Relaxed structures: WReS4

In a sheet of WReS4, every S atom was replaced by Se or Te. Each began in the structure of WReS4, and the atoms and the in-plane lattice relaxed within its symmetry.

A sheet of WReS4, relaxed in r2SCAN (VASP):
6
Lattice="0 -5.5381 0 3.1867 0 0 0 0 16.3131" pbc="T T F"
S 0 -3.686 6.559
S 1.593 -0.929 6.668
Re 0 -5.44 8.157
W 1.593 -2.868 8.157
S 1.593 -0.929 9.645
S 0 -3.686 9.754

A sheet of WReSe4, unstable to distortion according to a learned potential, relaxed in r2SCAN (VASP):
6
Lattice="0 -5.7901 0 3.2612 0 0 0 0 16.4808" pbc="T T F"
Se 0 -3.852 6.476
Se 1.631 -0.981 6.68
Re 0 -5.611 8.24
W 1.631 -3.059 8.24
Se 1.631 -0.981 9.8
Se 0 -3.852 10.004

A sheet of WReTe4, unstable to distortion according to a learned potential, relaxed in r2SCAN (VASP):
6
Lattice="0 -6.3117 0 3.4105 0 0 0 0 16.796" pbc="T T F"
Te 0 -4.196 6.4
Te 1.705 -1.095 6.823
Re 0 -5.935 8.398
W 1.705 -3.471 8.398
Te 1.705 -1.095 9.973
Te 0 -4.196 10.396

A sheet of WReSe4, held on the lattice of WReS4, relaxed in r2SCAN (VASP):
6
Lattice="0 -5.5208 0 3.2327 0 0 0 0 16.3131" pbc="T T F"
Se 0 -3.669 6.35
Se 1.616 -0.93 6.548
Re 0 -5.366 8.157
W 1.616 -2.918 8.157
Se 1.616 -0.93 9.765
Se 0 -3.669 9.963

A sheet of WReSe4, held on the lattice of WReS4, relaxed in PBEsol (VASP):
6
Lattice="0 -5.4573 0 3.1008 0 0 0 0 16.3131" pbc="T T F"
Se 0 -3.632 6.311
Se 1.55 -0.925 6.509
Re 0 -5.298 8.157
W 1.55 -2.871 8.157
Se 1.55 -0.925 9.805
Se 0 -3.632 10.002
